CaY2Pd (P4/mmm)

The starting structure is a calculated one from the Alexandria database (agm001123655).

Method
The geometry is from r2SCAN (our DFT code, 500 eV cutoff) under symmetry constraints. Single-point runs followed with the hybrid HSE06 (our DFT code). Values from PBEsol (our DFT code) and the machine-learned potential MACE-MPA-0 follow a separate relaxation.

Computing times, on virtual CPUs of a shared AMD EPYC server
Method | k-points | One run
r2SCAN (our DFT code) | 11×11×4 | 42 s on 1 CPU
r2SCAN (VASP) | 11×11×4 | not given
PBEsol (our DFT code) | 11×11×4 | 28 s on 1 CPU
TM (VASP) | 11×11×4 | not given
r2SCAN (our DFT code, second run) | 11×11×4 | 25 s on 1 CPU
HSE06 (our DFT code) | 10×10×4 | 57 s on 4 CPUs
MACE-MPA-0 | n/a | under 1 s on 1 CPU
One run is the wall time to compute the 4-atom cell from scratch, at fixed geometry with those k-points, plus any analysis of its bands, orbitals and charges, which differs between methods.

The Fermi velocity is from interpolated bands, which at times puts it 10 to 20% too low. HSE06 tends to make a metal's bands too wide and its moments too large, so a GGA is often nearer to measurement. The density of states is a broadened average over interpolated bands, and can be 20% or more from the value at the Fermi level itself.

Structure
data_CaY2Pd
_symmetry_space_group_name_H-M 'P4/mmm'
_symmetry_Int_Tables_number 123
_cell_length_a 3.577
_cell_length_b 3.577
_cell_length_c 9.265
_cell_angle_alpha 90
_cell_angle_beta 90
_cell_angle_gamma 90
loop_
_atom_site_label
_atom_site_fract_x
_atom_site_fract_y
_atom_site_fract_z
Ca1 0 0 0
Y1 0.5 0.5 0.3227
Pd1 0 0 0.5

Properties
Property | r2SCAN | HSE06 | PBEsol | MACE-MPA-0
Formation energy (eV/atom) | −0.392 | n/a | −0.358 | −0.381
Volume per atom (Å³) | 29.63 | n/a | 28.27 | 29.80
Bulk modulus (GPa) | n/a | n/a | 44 | 37
Density of states at E_F (states/eV per atom) | 0.93 | 0.72 | 1.15 | n/a
Shear modulus (GPa) | n/a | n/a | 19 | 18
Debye temperature from elasticity (K) | n/a | n/a | 221 | 214
Highest phonon at Γ (cm⁻¹) | n/a | n/a | 156 | 124
Mean Fermi velocity (10⁵ m/s) | 3.6 | 4.6 | 3.0 | n/a

It has no band gap in r2SCAN. It has none in HSE06 either. With 14×14×6 k-points in place of 11×11×4, r2SCAN gives a mean Fermi velocity of 3.9 × 10⁵ m/s.

Stability
At 0 K, PBEsol finds no imaginary vibration at the zone centre.